Relaxed structures: Pt4Zn3Ga

Films of Pt4Zn3Ga with (100) faces were cut to different thicknesses. Each has the bulk's composition, and bare surfaces. Indices refer to the conventional cell of the ordered crystal (I4/mmm). On the tetragonal axes of the simpler crystal in which Zn and Ga aren't told apart, (100) is of the type {110}. The in-plane lattice was held at the bulk's, and all atoms relaxed.

Pt4Zn3Ga (I4/mmm), relaxed in PBEsol:
{"group": "I4/mmm", "cell": {"a": 3.997, "c": 14.114}, "sites": [["Ga", "2b", 0, 0, 0.5], ["Pt", "8g", 0, 0.5, 0.1237], ["Zn", "2a", 0, 0, 0], ["Zn", "4e", 0, 0, 0.2491]]}

The (100) surface of Pt4Zn3Ga (I4/mmm), 4.0 Å film, relaxed in r2SCAN:
16
Lattice="14.1232 0 0 0 4.0211 0 0 0 14.9983" pbc="T T F"
Ga 0 2.011 6.195
Zn 7.062 2.011 6.257
Zn 3.572 2.011 6.532
Zn 10.551 2.011 6.532
Pt 1.476 0 6.592
Pt 5.254 0 6.581
Pt 8.869 0 6.581
Pt 12.647 0 6.592
Pt 1.807 2.011 8.417
Pt 5.585 2.011 8.406
Pt 8.538 2.011 8.406
Pt 12.316 2.011 8.417
Zn 3.489 0 8.466
Zn 10.634 0 8.466
Zn 0 0 8.742
Ga 7.062 0 8.803

The (100) surface of Pt4Zn3Ga (I4/mmm), 4.0 Å film, relaxed in PBEsol:
16
Lattice="14.1136 0 0 0 3.9965 0 0 0 14.9983" pbc="T T F"
Ga 0 1.998 6.239
Zn 7.057 1.998 6.265
Zn 3.566 1.998 6.538
Zn 10.547 1.998 6.538
Pt 1.512 0 6.58
Pt 5.297 0 6.603
Pt 8.816 0 6.603
Pt 12.601 0 6.58
Pt 1.76 1.998 8.395
Pt 5.544 1.998 8.418
Pt 8.569 1.998 8.418
Pt 12.354 1.998 8.395
Zn 3.49 0 8.46
Zn 10.623 0 8.46
Zn 0 0 8.733
Ga 7.057 0 8.759

The (100) surface of Pt4Zn3Ga (I4/mmm), 6.0 Å film, relaxed in r2SCAN:
24
Lattice="14.1232 0 0 0 4.0211 0 0 0 16.9965" pbc="T T F"
Ga 0 2.011 6.176
Zn 7.062 2.011 6.336
Pt 1.568 0 6.532
Pt 12.555 0 6.532
Zn 3.495 2.011 6.472
Zn 10.628 2.011 6.472
Pt 5.282 0 6.64
Pt 8.841 0 6.64
Zn 0 0 8.498
Zn 3.421 0 8.498
Ga 7.062 0 8.498
Zn 10.703 0 8.498
Pt 1.767 2.011 8.498
Pt 5.34 2.011 8.498
Pt 8.783 2.011 8.498
Pt 12.356 2.011 8.498
Pt 5.282 0 10.357
Pt 8.841 0 10.357
Pt 1.568 0 10.465
Pt 12.555 0 10.465
Zn 3.495 2.011 10.524
Zn 10.628 2.011 10.524
Zn 7.062 2.011 10.661
Ga 0 2.011 10.821

The (100) surface of Pt4Zn3Ga (I4/mmm), 6.0 Å film, relaxed in PBEsol:
24
Lattice="14.1136 0 0 0 3.9965 0 0 0 16.9965" pbc="T T F"
Ga 0 1.998 6.226
Zn 7.057 1.998 6.345
Zn 3.496 1.998 6.47
Zn 10.617 1.998 6.47
Pt 1.597 0 6.553
Pt 5.282 0 6.646
Pt 8.831 0 6.646
Pt 12.517 0 6.553
Zn 0 0 8.498
Zn 3.434 0 8.498
Ga 7.057 0 8.498
Zn 10.68 0 8.498
Pt 1.754 1.998 8.498
Pt 5.326 1.998 8.498
Pt 8.787 1.998 8.498
Pt 12.359 1.998 8.498
Pt 1.597 0 10.444
Pt 5.282 0 10.351
Pt 8.831 0 10.351
Pt 12.517 0 10.444
Zn 3.496 1.998 10.527
Zn 10.617 1.998 10.527
Zn 7.057 1.998 10.651
Ga 0 1.998 10.771

The (100) surface of Pt4Zn3Ga (I4/mmm), 8.0 Å film, relaxed in r2SCAN:
32
Lattice="14.1232 0 0 0 4.0211 0 0 0 18.9948" pbc="T T F"
Ga 0 2.011 6.149
Zn 7.062 2.011 6.243
Pt 5.221 0 6.517
Pt 8.902 0 6.517
Zn 3.361 2.011 6.477
Zn 10.763 2.011 6.477
Pt 1.49 0 6.635
Pt 12.633 0 6.635
Ga 7.062 0 8.315
Pt 5.306 2.011 8.364
Pt 8.817 2.011 8.364
Zn 3.432 0 8.455
Zn 10.691 0 8.455
Zn 0 0 8.686
Pt 1.74 2.011 8.657
Pt 12.383 2.011 8.657
Pt 5.322 0 10.338
Pt 8.802 0 10.338
Zn 7.062 2.011 10.309
Zn 3.63 2.011 10.539
Zn 10.494 2.011 10.539
Pt 1.756 0 10.631
Pt 12.367 0 10.631
Ga 0 2.011 10.68
Pt 5.572 2.011 12.36
Pt 8.552 2.011 12.36
Zn 3.701 0 12.518
Zn 10.422 0 12.518
Pt 1.841 2.011 12.478
Pt 12.282 2.011 12.478
Zn 0 0 12.751
Ga 7.062 0 12.846

The (100) surface of Pt4Zn3Ga (I4/mmm), 8.0 Å film, relaxed in PBEsol:
32
Lattice="14.1136 0 0 0 3.9965 0 0 0 18.9948" pbc="T T F"
Ga 0 1.998 6.194
Zn 7.057 1.998 6.265
Pt 5.218 0 6.538
Pt 8.895 0 6.538
Zn 3.366 1.998 6.482
Zn 10.748 1.998 6.482
Pt 1.506 0 6.651
Pt 12.607 0 6.651
Ga 7.057 0 8.328
Pt 5.292 1.998 8.381
Pt 8.822 1.998 8.381
Zn 3.437 0 8.467
Zn 10.677 0 8.467
Zn 0 0 8.685
Pt 1.731 1.998 8.651
Pt 12.383 1.998 8.651
Pt 5.326 0 10.344
Pt 8.788 0 10.344
Zn 7.057 1.998 10.31
Zn 3.62 1.998 10.528
Zn 10.493 1.998 10.528
Pt 1.765 0 10.614
Pt 12.349 0 10.614
Ga 0 1.998 10.667
Pt 5.551 1.998 12.343
Pt 8.563 1.998 12.343
Zn 3.691 0 12.512
Zn 10.423 0 12.512
Pt 1.838 1.998 12.457
Pt 12.275 1.998 12.457
Zn 0 0 12.73
Ga 7.057 0 12.801

The (100) surface of Pt4Zn3Ga (I4/mmm), 10.0 Å film, relaxed in r2SCAN:
40
Lattice="14.1232 0 0 0 4.0211 0 0 0 20.9931" pbc="T T F"
Ga 0 2.011 6.081
Zn 7.062 2.011 6.223
Pt 1.526 0 6.53
Pt 12.597 0 6.53
Zn 3.504 2.011 6.461
Zn 10.619 2.011 6.461
Pt 5.368 0 6.592
Pt 8.755 0 6.592
Zn 3.475 0 8.396
Zn 10.648 0 8.396
Zn 0 0 8.55
Ga 7.062 0 8.498
Pt 1.759 2.011 8.507
Pt 5.318 2.011 8.505
Pt 8.806 2.011 8.505
Pt 12.364 2.011 8.507
Pt 1.788 0 10.497
Pt 5.295 0 10.497
Pt 8.828 0 10.497
Pt 12.335 0 10.497
Ga 0 2.011 10.497
Zn 3.552 2.011 10.497
Zn 7.062 2.011 10.497
Zn 10.571 2.011 10.497
Zn 0 0 12.443
Ga 7.062 0 12.495
Pt 1.759 2.011 12.486
Pt 5.318 2.011 12.488
Pt 8.806 2.011 12.488
Pt 12.364 2.011 12.486
Zn 3.475 0 12.597
Zn 10.648 0 12.597
Pt 5.368 0 14.401
Pt 8.755 0 14.401
Pt 1.526 0 14.463
Pt 12.597 0 14.463
Zn 3.504 2.011 14.532
Zn 10.619 2.011 14.532
Zn 7.062 2.011 14.77
Ga 0 2.011 14.912

The (100) surface of Pt4Zn3Ga (I4/mmm), 10.0 Å film, relaxed in PBEsol:
40
Lattice="14.1136 0 0 0 3.9965 0 0 0 20.9931" pbc="T T F"
Ga 0 1.998 6.14
Zn 7.057 1.998 6.27
Zn 3.496 1.998 6.469
Zn 10.618 1.998 6.469
Pt 1.547 0 6.56
Pt 5.346 0 6.614
Pt 8.767 0 6.614
Pt 12.566 0 6.56
Zn 3.477 0 8.42
Zn 10.636 0 8.42
Ga 7.057 0 8.505
Pt 1.752 1.998 8.518
Pt 5.313 1.998 8.515
Pt 8.801 1.998 8.515
Pt 12.362 1.998 8.518
Zn 0 0 8.56
Pt 1.79 0 10.497
Pt 5.287 0 10.497
Pt 8.826 0 10.497
Pt 12.323 0 10.497
Ga 0 1.998 10.497
Zn 3.547 1.998 10.497
Zn 7.057 1.998 10.497
Zn 10.567 1.998 10.497
Zn 0 0 12.433
Ga 7.057 0 12.489
Pt 1.752 1.998 12.475
Pt 5.313 1.998 12.478
Pt 8.801 1.998 12.478
Pt 12.362 1.998 12.475
Zn 3.477 0 12.573
Zn 10.636 0 12.573
Pt 1.547 0 14.434
Pt 5.346 0 14.379
Pt 8.767 0 14.379
Pt 12.566 0 14.434
Zn 3.496 1.998 14.524
Zn 10.618 1.998 14.524
Zn 7.057 1.998 14.723
Ga 0 1.998 14.853
